Relaxed structures: HfWTi2O8

Biaxial strain was applied to HfWTi2O8 in the (001) plane. Positive strain is tensile. Indices refer to the conventional cell of the ordered crystal (Pmmm). The atoms and the rest of the lattice relaxed, so that the only stress is the imposed one.

HfWTi2O8 (Pmmm), +0.8% biaxial strain in the (001) plane, spin-polarized, relaxed in PBEsol (VASP):
{"group": "Pmmm", "cell": {"a": 3.041, "b": 6.654, "c": 6.708}, "sites": [["Hf", "1e", 0, 0.5, 0], ["O", "2o", 0.5, 0.2964, 0], ["O", "2p", 0.5, 0.204, 0.5], ["O", "2q", 0, 0, 0.1954], ["O", "2r", 0, 0.5, 0.3056], ["Ti", "1b", 0.5, 0, 0], ["Ti", "1c", 0, 0, 0.5], ["W", "1h", 0.5, 0.5, 0.5]]}

HfWTi2O8 (Pmmm), +1.6% biaxial strain in the (001) plane, spin-polarized, relaxed in PBEsol (VASP):
{"group": "Pmmm", "cell": {"a": 3.065, "b": 6.683, "c": 6.707}, "sites": [["Hf", "1c", 0, 0, 0.5], ["O", "2m", 0, 0.1951, 0], ["O", "2n", 0, 0.3067, 0.5], ["O", "2s", 0.5, 0, 0.2972], ["O", "2t", 0.5, 0.5, 0.2049], ["Ti", "1b", 0.5, 0, 0], ["Ti", "1e", 0, 0.5, 0], ["W", "1h", 0.5, 0.5, 0.5]]}

HfWTi2O8 (Pmmm), +2.4% biaxial strain in the (001) plane, spin-polarized, relaxed in PBEsol (VASP):
{"group": "Pmmm", "cell": {"a": 3.089, "b": 6.658, "c": 6.76}, "sites": [["Hf", "1c", 0, 0, 0.5], ["O", "2m", 0, 0.1948, 0], ["O", "2n", 0, 0.3078, 0.5], ["O", "2s", 0.5, 0, 0.2981], ["O", "2t", 0.5, 0.5, 0.2059], ["Ti", "1b", 0.5, 0, 0], ["Ti", "1e", 0, 0.5, 0], ["W", "1h", 0.5, 0.5, 0.5]]}

HfWTi2O8 (Pmmm), +2.4% biaxial strain in the (001) plane, other dimensions held, spin-polarized, relaxed in PBEsol (VASP):
{"group": "Pmmm", "cell": {"a": 3.089, "b": 6.733, "c": 6.76}, "sites": [["Hf", "1c", 0, 0, 0.5], ["O", "2m", 0, 0.1941, 0], ["O", "2n", 0, 0.3076, 0.5], ["O", "2s", 0.5, 0, 0.2984], ["O", "2t", 0.5, 0.5, 0.2058], ["Ti", "1b", 0.5, 0, 0], ["Ti", "1e", 0, 0.5, 0], ["W", "1h", 0.5, 0.5, 0.5]]}
